Trigonal TiNb3Mo2N6 from first principles

This crystal was built from TiW3Mo2N6 (P3m1; itself made from MoN by substitution) by replacing W by Nb.

How was it computed?
The geometry is from PBE (VASP, 520 eV cutoff) under symmetry constraints. Values from the machine-learned potential PET-OMat-S follow a separate relaxation.

Computing times, on virtual CPUs of a shared server
Method | k-points | One run
PBE (VASP) | 12×12×2 | 2.2 min on 4 CPUs
r2SCAN (VASP) | 12×12×2 | 4.8 min on 8 CPUs
PET-OMat-S | n/a | under 1 s on 1 CPU
One run is the wall time to compute the 12-atom cell from scratch, at fixed geometry with those k-points, plus any analysis of its bands, orbitals and charges, which differs between methods.

A machine-learned potential finds that this structure, once disturbed, distorts and gains at least 5 meV per atom. The density of states is a broadened average over interpolated bands, and can be 20% or more from the value at the Fermi level itself.

Where are the atoms?
The crystal is trigonal (P3m1). Its primitive cell in POSCAR format:
TiNb3Mo2N6
1.0
-1.4522 -2.5154 0
2.9045 0 0
0 0 17.1566
N Ti Mo Nb
6 1 2 3
Direct
0.6667 0.3333 0.0912
0.3333 0.6667 0.2472
0.6667 0.3333 0.4137
0.3333 0.6667 0.5779
0.6667 0.3333 0.7488
0.3333 0.6667 0.9198
0 0 0.1702
0 0 0.331
0 0 0.4954
0 0 0.0064
0 0 0.6635
0 0 0.8349

What is known of its stability?
At 0 K, PET-OMat-S finds it unstable, with imaginary vibration in a supercell of 48 atoms (down to 152i cm⁻¹).

What does the calculation predict?
Property | Method and value
Formation energy (eV/atom) | PBE gives −0.897, PET-OMat-S gives −0.877
Volume per atom (Å³) | PBE gives 10.45, PET-OMat-S gives 10.56
Bulk modulus (GPa) | PET-OMat-S gives 301
Density of states within 0.4 eV of E_F (states/eV per atom) | PBE gives 0.40

It has no band gap in PBE, and the states at the Fermi level are mainly Mo d and Nb d.